Monoclinic Ba5Sr3Au4 from first principles

Ba5Sr3Au4 was built from Ba2Au (P-3m1) by replacing 37.5% of the Ba by Sr in an ordered pattern.

We optimised the atoms and lattice with plane-wave r2SCAN, keeping the symmetry. For comparison we relaxed it with PBEsol and the machine-learned potential SevenNet-l3i5.

Computing times, on virtual CPUs of a shared AMD EPYC server
Method | k-points | One run
r2SCAN | 4×4×4 | 99 s on 2 CPUs
PBEsol | 4×4×4 | 2.4 min on 1 CPU
SevenNet-l3i5 | n/a | under 1 s on 1 CPU
One run is the wall time to compute the 12-atom cell from scratch, at fixed geometry with those k-points, plus any analysis of its bands, orbitals and charges, which differs between methods.

The density of states is a broadened average over interpolated bands, and can be 20% or more from the value at the Fermi level itself.

{"space_group": "Cm (No. 8)", "abc_angstrom": [16.205, 9.358, 7.513], "angles": [90, 90.12, 90], "sites": [["Ba", "4b", 0.0839, 0.2529, 0.2343], ["Sr", "2a", 0.8323, 0, 0.2296], ["Sr", "2a", 0.3341, 0, 0.2212], ["Ba", "2a", 0.1679, 0, 0.7708], ["Ba", "4b", 0.4147, 0.251, 0.7626], ["Sr", "2a", 0.6684, 0, 0.7762], ["Au", "2a", 0.9974, 0, 0.0045], ["Au", "4b", 0.2513, 0.2538, 0.0048], ["Au", "2a", 0.5001, 0, 0.9942]]}

Property | Method and value
Formation energy (eV/atom) | r2SCAN gives −0.553, PBEsol gives −0.472, SevenNet-l3i5 gives −0.633
Volume per atom (Å³) | r2SCAN gives 47.47, PBEsol gives 44.54, SevenNet-l3i5 gives 51.07
Bulk modulus (GPa) | PBEsol gives 14, SevenNet-l3i5 gives 10
Density of states within 0.4 eV of E_F (states/eV per atom) | r2SCAN gives 0.83, PBEsol gives 0.81
Shear modulus (GPa) | PBEsol gives 6, SevenNet-l3i5 gives 4

It has no band gap in r2SCAN.

At 0 K, r2SCAN finds no imaginary vibration at the zone centre.